Crystal record: PrCr4C4 (P42/n)

The starting structure is that of CeFe4B4 (P42/n), with Ce replaced by Pr, Fe replaced by Cr, and B replaced by C.

Method
VASP relaxed the atoms and the lattice in PBE, with PBE PAW potentials (C, Cr_pv, Pr_3), a 520 eV cutoff, Gaussian smearing of 0.1 eV and 4×4×7 k-points along the computed cell's own vectors. The spins are collinear and spin–orbit coupling is left out, so no moment has an orbital part. An atom's moment is the part within a sphere round it, so the atoms' moments needn't add up to the cell's. In a test, such moments on V to Ni lay typically 0.2 to 0.4 μB from measured ordered moments. In a test, a search of spin orders like the one below ended with antiparallel spins for three in four known antiferromagnets, and with parallel ones for seven in eight ferromagnets.

Computing times, on virtual CPUs of a shared server
Method | k-points | Work | Runs | Total CPU time
PBE (VASP) | 4×4×7 | 1 cell of 18 atoms, relaxed | 8 | 1.9 h
A total includes any relaxation, mostly from another method's geometry, and further runs for band edges, spin states, other properties or references, whose cells and meshes can differ.

The 4f electrons of Pr are frozen in the core, as in Pr³⁺, so no computed moment includes theirs. By Hund's rules the free ion has 3.2 μB, from spin and orbit together, and a crystal's field can lower that. The PBE formation energy is against the pure elements, each relaxed by the same method, and has no fitted corrections. In a test on known compounds, such values lay typically 0.05 eV per atom from measured enthalpies, and over 0.18 in one case of ten. It doesn't show whether the crystal is stable against other compounds.

Structure
The crystal is tetragonal (P42/n). Its 18-atom cell in extended XYZ format, in Å:
18
Lattice="7.1199 0 0 0 7.1199 0 0 0 3.7723" pbc="T T T"
C 5.625 2.321 3.287
C 1.495 4.799 3.287
C 1.239 2.065 1.401
C 5.881 5.055 1.401
C 5.055 1.239 2.371
C 2.065 5.881 2.371
C 2.321 1.495 0.485
C 4.799 5.625 0.485
Cr 2.822 6.064 0.501
Cr 4.298 1.056 0.501
Cr 4.616 6.382 2.387
Cr 2.504 0.738 2.387
Cr 0.738 4.616 1.385
Cr 6.382 2.504 1.385
Cr 6.064 4.298 3.272
Cr 1.056 2.822 3.272
Pr 0 0 0
Pr 3.56 3.56 1.886

Spin moments in μB, without the 4f electrons of Pr, in the same order of atoms:
PBE: 0.00 0.00 0.00 0.00 0.00 0.00 0.00 0.00 0.52 0.52 −0.52 −0.52 −0.52 −0.52 0.52 0.52 −0.03 0.03

Results
Property | Method and value
Net spin moment of the 18-atom cell, without the 4f electrons of Pr | PBE gives 0.00 μB
Formation energy | PBE gives 0.020 eV/atom
Volume | PBE gives 10.62 Å³ per atom

In PBE the state given has antiparallel spins that cancel, and no gap or one of under 0.1 eV. Its spins started with sizes of 3 μB on Cr. The crystal was first relaxed from a start with parallel spins, and two other patterns of signs were then tried at that geometry. The lower lay 2 meV per atom of Cr below the first state, so it was relaxed in its turn and is the one given. The first had no atom with a moment of 0.1 μB or more, with a net moment of 0.02 μB for this cell. So small a difference leaves the true order open. The relaxation kept the symmetry of the atoms and their starting spins. Any distortions of under 0.02 Å were then averaged out.